Relaxed structures: Ti2HfCN2

One point defect at a time was put into Ti2HfCN2: Hf-on-Ti antisite; N interstitial; H interstitial. The perfect cell has 30 atoms. Its lattice was held, and the atoms relaxed.

A neutral Hf-on-Ti antisite in Ti2HfCN2 (I4/mmm), 30-atom cell, relaxed in PBE (VASP):
{"group": "I4", "cell": {"a": 7.006, "c": 13.036}, "sites": [["C", "2a", 0, 0, 0.2971], ["C", "8c", 0.1001, 0.3, 0.7997], ["Hf", "2a", 0, 0, 0.4705], ["Hf", "2a", 0, 0, 0.7982], ["Hf", "8c", 0.1003, 0.301, 0.2993], ["N", "2a", 0, 0, 0.6327], ["N", "2a", 0, 0, 0.9706], ["N", "8c", 0.1001, 0.3, 0.1291], ["N", "8c", 0.1001, 0.303, 0.471], ["Ti", "2a", 0, 0, 0.1317], ["Ti", "8c", 0.0926, 0.294, 0.9679], ["Ti", "8c", 0.1063, 0.3057, 0.6327]]}

A neutral N interstitial in Ti2HfCN2 (I4/mmm), 30-atom cell, relaxed in PBE (VASP):
31
Lattice="-6.2664 3.1332 0 -3.1332 -6.2664 0 -4.6998 -1.5666 6.5182" pbc="T T T"
Hf -3.153 -6.228 0.049
Hf -6.266 -3.1 0.049
Hf -3.131 -3.104 0.049
C -7.851 -1.544 0.045
C -4.703 -1.539 0.041
C -1.583 -1.523 0.041
Hf -3.155 0.042 0.049
C -4.702 1.615 0.045
C -4.71 -4.664 0.07
Ti -7.786 -4.663 2.202
N -9.378 -3.132 2.238
N -6.308 -3.062 2.238
N -3.107 -3.054 2.237
Ti -7.9 -1.532 2.202
Ti -4.731 -1.549 2.195
N -6.276 0.036 2.206
N -3.179 -0.008 2.237
Ti -7.822 1.621 2.195
Ti -4.71 -4.664 2.317
Ti -6.49 -6.302 4.331
N -10.9 -4.7 4.315
N -7.785 -4.718 4.317
N -4.683 -3.978 4.298
Ti -9.319 -3.296 4.331
Ti -6.367 -2.899 4.331
N -11.003 -2.217 4.298
N -7.901 -1.477 4.317
N -4.786 -1.495 4.315
Ti -6.276 0.036 4.334
Ti -9.196 0.107 4.331
Hf -10.976 -1.531 6.454

A neutral H interstitial in Ti2HfCN2 (I4/mmm), 30-atom cell, relaxed in PBE (VASP):
31
Lattice="-6.2664 3.1332 0 -3.1332 -6.2664 0 -4.6998 -1.5666 6.5182" pbc="T T T"
H -1.561 -0.755 0.742
Ti -7.883 -4.674 2.175
Ti -4.634 -4.732 2.165
N -9.401 -3.164 2.196
N -6.268 -3.169 2.2
N -3.141 -3.177 2.207
Ti -7.8 -1.579 2.188
Ti -4.743 -1.552 2.172
N -6.253 -0.034 2.209
N -3.141 -0.029 2.204
Ti -7.836 1.361 2.303
Ti -6.241 -6.233 4.268
N -10.965 -4.742 4.282
N -7.837 -4.72 4.267
Ti -6.278 -3.206 4.254
Ti -9.406 -3.14 4.296
N -10.966 -1.589 4.265
N -7.837 -1.598 4.261
N -4.695 -1.591 4.259
Ti -9.467 -0.027 4.296
Ti -6.209 -0.043 4.312
C -9.402 -6.298 6.493
Hf -10.96 -4.722 6.489
Hf -7.844 -4.725 6.496
C -9.399 -3.156 6.493
C -6.269 -3.166 6.484
C -12.523 -3.147 6.486
Hf -10.962 -1.593 6.49
Hf -7.882 -1.561 6.469
C -9.405 -0.016 6.488
Hf -10.915 1.579 6.453
